Relaxed structures: MnRh

Biaxial strain was applied to MnRh in the (110) plane. Positive strain is tensile. The atoms and the rest of the lattice relaxed, so that the only stress is the imposed one.

MnRh (Pm-3m), spin-polarized, relaxed in AM05 (VASP):
{"group": "Pm-3m", "cell": {"a": 2.983}, "sites": [["Mn", "1a", 0, 0, 0], ["Rh", "1b", 0.5, 0.5, 0.5]]}

MnRh (Pm-3m), spin-polarized, relaxed in HSE06 (our DFT code):
{"group": "Pm-3m", "cell": {"a": 3.085}, "sites": [["Mn", "1a", 0, 0, 0], ["Rh", "1b", 0.5, 0.5, 0.5]]}

MnRh (Pm-3m), spin-polarized, relaxed in HSEsol (our DFT code):
{"group": "Pm-3m", "cell": {"a": 3.031}, "sites": [["Mn", "1a", 0, 0, 0], ["Rh", "1b", 0.5, 0.5, 0.5]]}

MnRh (Pm-3m), +0.8% biaxial strain in the (110) plane, spin-polarized, relaxed in r2SCAN (our DFT code):
{"group": "Cmmm", "cell": {"a": 4.249, "b": 4.308, "c": 3.046}, "sites": [["Mn", "2a", 0, 0, 0], ["Rh", "2c", 0, 0.5, 0.5]]}

MnRh (Pm-3m), +0.8% biaxial strain in the (110) plane, spin-polarized, relaxed in PBEsol (our DFT code):
{"group": "Cmmm", "cell": {"a": 4.2, "b": 4.258, "c": 3.011}, "sites": [["Mn", "2a", 0, 0, 0], ["Rh", "2c", 0, 0.5, 0.5]]}

MnRh (Pm-3m), +0.8% biaxial strain in the (110) plane, spin-polarized, relaxed in SCAN+rVV10 (VASP):
{"group": "Cmmm", "cell": {"a": 4.222, "b": 4.283, "c": 3.029}, "sites": [["Mn", "2a", 0, 0, 0], ["Rh", "2c", 0, 0.5, 0.5]]}

MnRh (Pm-3m), +0.8% biaxial strain in the (110) plane, spin-polarized, relaxed in r2SCAN+rVV10 (VASP):
{"group": "Cmmm", "cell": {"a": 4.237, "b": 4.297, "c": 3.038}, "sites": [["Mn", "2a", 0, 0, 0], ["Rh", "2c", 0, 0.5, 0.5]]}

MnRh (Pm-3m), +0.8% biaxial strain in the (110) plane, spin-polarized, relaxed in HSE06 (our DFT code):
{"group": "Cmmm", "cell": {"a": 4.337, "b": 4.398, "c": 3.11}, "sites": [["Mn", "2a", 0, 0, 0], ["Rh", "2c", 0, 0.5, 0.5]]}

MnRh (Pm-3m), +0.8% biaxial strain in the (110) plane, spin-polarized, relaxed in HSEsol (our DFT code):
{"group": "Cmmm", "cell": {"a": 4.262, "b": 4.32, "c": 3.055}, "sites": [["Mn", "2a", 0, 0, 0], ["Rh", "2c", 0, 0.5, 0.5]]}

MnRh (Pm-3m), +1.6% biaxial strain in the (110) plane, spin-polarized, relaxed in r2SCAN (our DFT code):
{"group": "Cmmm", "cell": {"a": 4.223, "b": 4.343, "c": 3.071}, "sites": [["Mn", "2a", 0, 0, 0], ["Rh", "2c", 0, 0.5, 0.5]]}

MnRh (Pm-3m), +1.6% biaxial strain in the (110) plane, spin-polarized, relaxed in PBEsol (our DFT code):
{"group": "Cmmm", "cell": {"a": 4.175, "b": 4.292, "c": 3.035}, "sites": [["Mn", "2a", 0, 0, 0], ["Rh", "2c", 0, 0.5, 0.5]]}

MnRh (Pm-3m), +1.6% biaxial strain in the (110) plane, spin-polarized, relaxed in SCAN+rVV10 (VASP):
{"group": "Cmmm", "cell": {"a": 4.19, "b": 4.317, "c": 3.053}, "sites": [["Mn", "2a", 0, 0, 0], ["Rh", "2c", 0, 0.5, 0.5]]}

MnRh (Pm-3m), +1.6% biaxial strain in the (110) plane, spin-polarized, relaxed in r2SCAN+rVV10 (VASP):
{"group": "Cmmm", "cell": {"a": 4.211, "b": 4.331, "c": 3.062}, "sites": [["Mn", "2a", 0, 0, 0], ["Rh", "2c", 0, 0.5, 0.5]]}

MnRh (Pm-3m), +1.6% biaxial strain in the (110) plane, spin-polarized, relaxed in HSE06 (our DFT code):
{"group": "Cmmm", "cell": {"a": 4.311, "b": 4.433, "c": 3.134}, "sites": [["Mn", "2a", 0, 0, 0], ["Rh", "2c", 0, 0.5, 0.5]]}

MnRh (Pm-3m), +1.6% biaxial strain in the (110) plane, spin-polarized, relaxed in HSEsol (our DFT code):
{"group": "Cmmm", "cell": {"a": 4.249, "b": 4.354, "c": 3.079}, "sites": [["Mn", "2a", 0, 0, 0], ["Rh", "2c", 0, 0.5, 0.5]]}

MnRh (Pm-3m), +2.4% biaxial strain in the (110) plane, spin-polarized, relaxed in r2SCAN (our DFT code):
{"group": "Cmmm", "cell": {"a": 4.198, "b": 4.377, "c": 3.095}, "sites": [["Mn", "2a", 0, 0, 0], ["Rh", "2c", 0, 0.5, 0.5]]}

MnRh (Pm-3m), +2.4% biaxial strain in the (110) plane, spin-polarized, relaxed in PBEsol (our DFT code):
{"group": "Cmmm", "cell": {"a": 4.149, "b": 4.326, "c": 3.059}, "sites": [["Mn", "2a", 0, 0, 0], ["Rh", "2c", 0, 0.5, 0.5]]}

MnRh (Pm-3m), +2.4% biaxial strain in the (110) plane, spin-polarized, relaxed in AM05 (VASP):
{"group": "Cmmm", "cell": {"a": 4.145, "b": 4.32, "c": 3.055}, "sites": [["Mn", "2a", 0, 0, 0], ["Rh", "2c", 0, 0.5, 0.5]]}

MnRh (Pm-3m), +2.4% biaxial strain in the (110) plane, spin-polarized, relaxed in SCAN+rVV10 (VASP):
{"group": "Cmmm", "cell": {"a": 4.164, "b": 4.351, "c": 3.077}, "sites": [["Mn", "2a", 0, 0, 0], ["Rh", "2c", 0, 0.5, 0.5]]}

MnRh (Pm-3m), +2.4% biaxial strain in the (110) plane, spin-polarized, relaxed in r2SCAN+rVV10 (VASP):
{"group": "Cmmm", "cell": {"a": 4.186, "b": 4.365, "c": 3.087}, "sites": [["Mn", "2a", 0, 0, 0], ["Rh", "2c", 0, 0.5, 0.5]]}

MnRh (Pm-3m), +2.4% biaxial strain in the (110) plane, spin-polarized, relaxed in HSE06 (our DFT code):
{"group": "Cmmm", "cell": {"a": 4.285, "b": 4.467, "c": 3.159}, "sites": [["Mn", "2a", 0, 0, 0], ["Rh", "2c", 0, 0.5, 0.5]]}

MnRh (Pm-3m), +2.4% biaxial strain in the (110) plane, spin-polarized, relaxed in HSEsol (our DFT code):
{"group": "Cmmm", "cell": {"a": 4.226, "b": 4.389, "c": 3.103}, "sites": [["Mn", "2a", 0, 0, 0], ["Rh", "2c", 0, 0.5, 0.5]]}

MnRh (Pm-3m), +2.4% biaxial strain in the (110) plane, other dimensions held, spin-polarized, relaxed in r2SCAN (our DFT code):
{"group": "Cmmm", "cell": {"a": 4.274, "b": 4.377, "c": 3.095}, "sites": [["Mn", "2a", 0, 0, 0], ["Rh", "2c", 0, 0.5, 0.5]]}

MnRh (Pm-3m), +2.4% biaxial strain in the (110) plane, other dimensions held, spin-polarized, relaxed in PBEsol (our DFT code):
{"group": "Cmmm", "cell": {"a": 4.225, "b": 4.326, "c": 3.059}, "sites": [["Mn", "2a", 0, 0, 0], ["Rh", "2c", 0, 0.5, 0.5]]}

MnRh (Pm-3m), +2.4% biaxial strain in the (110) plane, other dimensions held, spin-polarized, relaxed in SCAN+rVV10 (VASP):
{"group": "Cmmm", "cell": {"a": 4.249, "b": 4.351, "c": 3.077}, "sites": [["Mn", "2a", 0, 0, 0], ["Rh", "2c", 0, 0.5, 0.5]]}

MnRh (Pm-3m), +2.4% biaxial strain in the (110) plane, other dimensions held, spin-polarized, relaxed in r2SCAN+rVV10 (VASP):
{"group": "Cmmm", "cell": {"a": 4.263, "b": 4.365, "c": 3.087}, "sites": [["Mn", "2a", 0, 0, 0], ["Rh", "2c", 0, 0.5, 0.5]]}

MnRh (Pm-3m), +2.4% biaxial strain in the (110) plane, other dimensions held, spin-polarized, relaxed in HSE06 (our DFT code):
{"group": "Cmmm", "cell": {"a": 4.363, "b": 4.467, "c": 3.159}, "sites": [["Mn", "2a", 0, 0, 0], ["Rh", "2c", 0, 0.5, 0.5]]}

MnRh (Pm-3m), +2.4% biaxial strain in the (110) plane, other dimensions held, spin-polarized, relaxed in HSEsol (our DFT code):
{"group": "Cmmm", "cell": {"a": 4.286, "b": 4.389, "c": 3.103}, "sites": [["Mn", "2a", 0, 0, 0], ["Rh", "2c", 0, 0.5, 0.5]]}
